Tetragonal Au3BiTe4 from first principles

Au3BiTe4 was derived from In3BiTe4 (I4/mmm) by replacing In by Au.

Structure relaxed by r2SCAN in the program VASP. Also run on that structure: the hybrid HSE06 (VASP) and RPA@r2SCAN (VASP). Relaxed separately: PBEsol (VASP).

Computing times, on virtual CPUs of a shared AMD EPYC server
Method | k-points | One run
r2SCAN (VASP) | 8×8×8 | 2.8 min on 16 CPUs
PBEsol (VASP) | 8×8×8 | 2.4 min on 4 CPUs
TM (VASP) | 8×8×8 | 4.2 min on 8 CPUs
HSE06 (VASP) | 6×6×6 | 49 min on 16 CPUs
RPA@r2SCAN (VASP) | n/a | 4.6 h on 16 CPUs
One run is the wall time to compute the 8-atom cell from scratch, at fixed geometry with those k-points, plus any analysis of its bands, orbitals and charges, which differs between methods. HSE06 (VASP) takes its exact exchange from every second k-point along each axis. The RPA's time for a cell covers about twenty starts of its program, on the primitive cell and several k-meshes, which count as one run.

A machine-learned potential finds that this structure, once disturbed, distorts and gains at least 91 meV per atom. In a related crystal, the density of states at E_F still moved on a denser k-mesh. The RPA's numerical error is about 5 meV per atom in a crystal with a clear gap and 15 in one without, or at times three times that, so it doesn't resolve smaller differences. HSE06 tends to make a metal's bands too wide and its moments too large, so a GGA is often nearer to measurement. The density of states is a broadened average over interpolated bands, and can be 20% or more from the value at the Fermi level itself.

data_Au3BiTe4
_symmetry_space_group_name_H-M 'I4/mmm'
_symmetry_Int_Tables_number 139
_cell_length_a 5.987
_cell_length_b 5.987
_cell_length_c 11.754
_cell_angle_alpha 90
_cell_angle_beta 90
_cell_angle_gamma 90
loop_
_atom_site_label
_atom_site_fract_x
_atom_site_fract_y
_atom_site_fract_z
Au1 0 0 0.5
Au2 0 0.5 0.25
Te1 0 0.5 0
Te2 0 0 0.2625
Bi1 0 0 0

At 0 K, the machine-learned potential PET-MAD-S 1.6 finds it unstable, with imaginary vibration at the zone centre (down to 29i cm⁻¹).

Property | r2SCAN | HSE06 | PBEsol | RPA@r2SCAN
Formation energy (eV/atom) | 0.001 | n/a | −0.008 | 0.048
Volume per atom (Å³) | 26.33 | n/a | 25.42 | n/a
Density of states at E_F (states/eV per atom) | 0.54 | 0.44 | 0.54 | n/a

It has no band gap in r2SCAN, and the states at the Fermi level are mainly Te p and Au d. It has none in HSE06 either.